Relaxed structures: In4AlP4Sb

One point defect at a time was put into In4AlP4Sb: Sb-on-P antisite (site 4 of 4); Al interstitial; Li interstitial. The perfect cell has 30 atoms. Its lattice was held, and the atoms relaxed.

A neutral Sb-on-P antisite (site 4 of 4) in In4AlP4Sb (Imm2), 30-atom cell, relaxed in r2SCAN:
30
Lattice="4.2043 4.2039 0 4.2043 -8.4077 0 -2.1021 -2.1019 -14.8479" pbc="T T T"
P 4.172 -6.279 -13.471
P 4.236 -2.129 -13.471
P 0 -2.102 -13.429
In 4.22 -8.388 -12.022
In -0.015 -4.224 -12.022
In 4.204 -4.204 -11.996
P 2.113 -8.411 -10.567
P 2.092 -4.2 -10.567
P 2.102 0 -10.568
In 2.102 -6.306 -9.117
In 2.1 -2.097 -9.121
In 2.105 2.097 -9.121
Sb 4.209 -6.332 -7.353
Sb 0 -2.102 -7.361
Sb 4.2 -2.075 -7.353
In 4.204 -4.204 -5.627
In -0.025 -0.029 -5.573
In 4.229 0.029 -5.573
P 2.139 -4.222 -4.115
P 6.269 -4.185 -4.115
P 2.102 0 -4.142
Al 6.142 -6.304 -2.95
Al 2.266 -2.104 -2.95
Al 6.306 -2.102 -2.857
P 4.155 -6.285 -1.616
P 4.254 -2.123 -1.616
Sb 4.204 2.102 -1.61
In 4.204 -4.204 -0.138
In 4.204 -8.277 -0.012
In 4.205 -0.131 -0.012

A neutral Sb-on-P antisite (site 4 of 4) in In4AlP4Sb (Imm2), 30-atom cell, relaxed in PBEsol:
30
Lattice="4.1894 4.1891 0 4.1894 -8.3782 0 -2.0947 -2.0946 -14.7509" pbc="T T T"
P 4.158 -6.258 -13.384
P 4.221 -2.12 -13.384
P 0 -2.095 -13.342
In 4.204 -8.358 -11.945
In -0.015 -4.21 -11.945
In 4.189 -4.189 -11.918
P 2.105 -8.382 -10.499
P 2.084 -4.186 -10.499
P 2.095 0 -10.5
In 2.095 -6.284 -9.059
In 2.093 -2.089 -9.066
In 2.097 2.089 -9.066
Sb 4.195 -6.315 -7.304
Sb 0 -2.095 -7.315
Sb 4.184 -2.064 -7.304
In 4.189 -4.189 -5.591
In -0.026 -0.032 -5.53
In 4.216 0.032 -5.53
P 2.134 -4.209 -4.089
P 6.245 -4.169 -4.089
P 2.095 0 -4.115
Al 6.115 -6.281 -2.933
Al 2.264 -2.097 -2.933
Al 6.284 -2.095 -2.837
P 4.138 -6.264 -1.599
P 4.24 -2.115 -1.599
Sb 4.189 2.095 -1.608
In 4.189 -4.189 -0.136
In 4.189 -8.25 -0.011
In 4.19 -0.128 -0.011

A neutral Al interstitial in In4AlP4Sb (Imm2), 30-atom cell, relaxed in r2SCAN:
31
Lattice="4.2043 4.2039 0 4.2043 -8.4077 0 -2.1021 -2.1019 -14.8479" pbc="T T T"
P 4.247 -6.342 -13.567
P 4.161 -2.065 -13.567
P 0 -2.102 -13.457
In 4.204 -4.204 -12.221
In -0.106 -4.231 -12.03
In 0.106 0.027 -12.03
P 2.091 -8.194 -10.784
P 2.113 -4.417 -10.784
P 2.102 0 -10.354
In 6.305 -5.95 -9.271
In 2.104 -2.458 -9.271
In 2.102 -6.306 -9.094
Al 2.102 0 -7.65
Sb 0 -2.102 -7.358
Sb 4.246 -6.319 -7.325
Sb 4.162 -2.088 -7.325
In 4.204 -4.204 -5.486
In 4.078 -8.419 -5.415
In 4.331 0.011 -5.415
P 2.102 0 -4.058
P 2.185 -4.21 -3.921
P 6.224 -4.198 -3.921
Al 2.116 -2.082 -2.791
Al 2.089 2.082 -2.791
Al 6.306 -2.102 -2.733
P 4.213 -6.322 -1.575
P 4.196 -2.086 -1.575
P 4.204 2.102 -1.618
In 4.204 -4.204 -0.125
In 0.045 -0.013 -0.132
In 4.159 0.013 -0.132

A neutral Al interstitial in In4AlP4Sb (Imm2), 30-atom cell, relaxed in PBEsol:
31
Lattice="4.1894 4.1891 0 4.1894 -8.3782 0 -2.0947 -2.0946 -14.7509" pbc="T T T"
P 4.231 -6.323 -13.484
P 4.148 -2.055 -13.484
P 0 -2.095 -13.366
In 4.189 -4.189 -12.148
In -0.108 -4.216 -11.947
In 0.108 0.027 -11.947
P 2.081 -8.152 -10.717
P 2.108 -4.416 -10.717
P 2.095 0 -10.282
In 6.299 -5.946 -9.238
In 2.079 -2.432 -9.238
In 2.095 -6.284 -9.017
Al 2.095 0 -7.502
Sb 4.251 -6.303 -7.271
Sb 0 -2.095 -7.298
Sb 4.128 -2.075 -7.271
In 4.189 -4.189 -5.455
In 4.011 -8.39 -5.365
In 4.368 0.011 -5.365
P 2.095 0 -4.102
P 2.206 -4.196 -3.876
P 6.173 -4.182 -3.876
Al 2.109 -2.055 -2.795
Al 2.081 2.055 -2.795
Al 6.284 -2.095 -2.699
P 4.205 -6.306 -1.566
P 4.174 -2.072 -1.566
P 4.189 2.095 -1.626
In 4.189 -4.189 -0.133
In 0.046 -0.02 -0.135
In 4.144 0.02 -0.135

A neutral Li interstitial in In4AlP4Sb (Imm2), 30-atom cell, relaxed in r2SCAN:
31
Lattice="4.2043 4.2039 0 4.2043 -8.4077 0 -2.1021 -2.1019 -14.8479" pbc="T T T"
P 4.217 -6.315 -13.549
P 0 -2.102 -13.513
P 4.192 -2.092 -13.549
In -0.028 -4.215 -12.07
In 4.204 -4.204 -12.124
In 0.028 0.011 -12.07
P 2.096 -8.327 -10.649
P 2.108 -4.285 -10.649
P 2.102 0 -10.54
In 6.317 -6.183 -9.217
In 2.092 -2.224 -9.217
In 2.102 -6.306 -9.095
Li 2.102 0 -7.357
Sb 4.235 -6.324 -7.318
Sb 0 -2.102 -7.319
Sb 4.173 -2.084 -7.318
In 4.204 -4.204 -5.531
In 4.099 -8.412 -5.445
In 4.309 0.005 -5.445
P 2.102 0 -4.086
P 2.162 -4.208 -3.991
P 6.246 -4.2 -3.991
Al 2.11 -2.084 -2.827
Al 6.306 -2.102 -2.786
Al 2.094 2.084 -2.827
P 4.21 -6.315 -1.609
P 4.199 -2.092 -1.609
P 4.204 2.102 -1.637
In 4.204 -4.204 -0.146
In 0.013 -0.01 -0.147
In 4.191 0.01 -0.147

A neutral Li interstitial in In4AlP4Sb (Imm2), 30-atom cell, relaxed in PBEsol:
31
Lattice="4.1894 4.1891 0 4.1894 -8.3782 0 -2.0947 -2.0946 -14.7509" pbc="T T T"
P 4.2 -6.294 -13.461
P 4.179 -2.085 -13.461
P 0 -2.095 -13.429
In -0.028 -4.198 -11.994
In 4.189 -4.189 -12.046
In 0.028 0.008 -11.994
P 2.089 -8.302 -10.579
P 2.1 -4.265 -10.579
P 2.095 0 -10.474
In 6.294 -6.169 -9.155
In 2.085 -2.209 -9.155
In 2.095 -6.284 -9.039
Sb 4.219 -6.303 -7.269
Sb 0 -2.095 -7.27
Sb 4.16 -2.075 -7.269
Li 2.095 0 -7.282
In 4.189 -4.189 -5.493
In 4.08 -8.384 -5.402
In 4.298 0.005 -5.402
P 2.095 0 -4.068
P 2.159 -4.192 -3.961
P 6.22 -4.187 -3.961
Al 2.102 -2.072 -2.812
Al 6.284 -2.095 -2.768
Al 2.088 2.072 -2.812
P 4.196 -6.293 -1.601
P 4.183 -2.085 -1.601
P 4.189 2.095 -1.628
In 4.189 -4.189 -0.151
In 0.011 -0.01 -0.151
In 4.178 0.01 -0.151
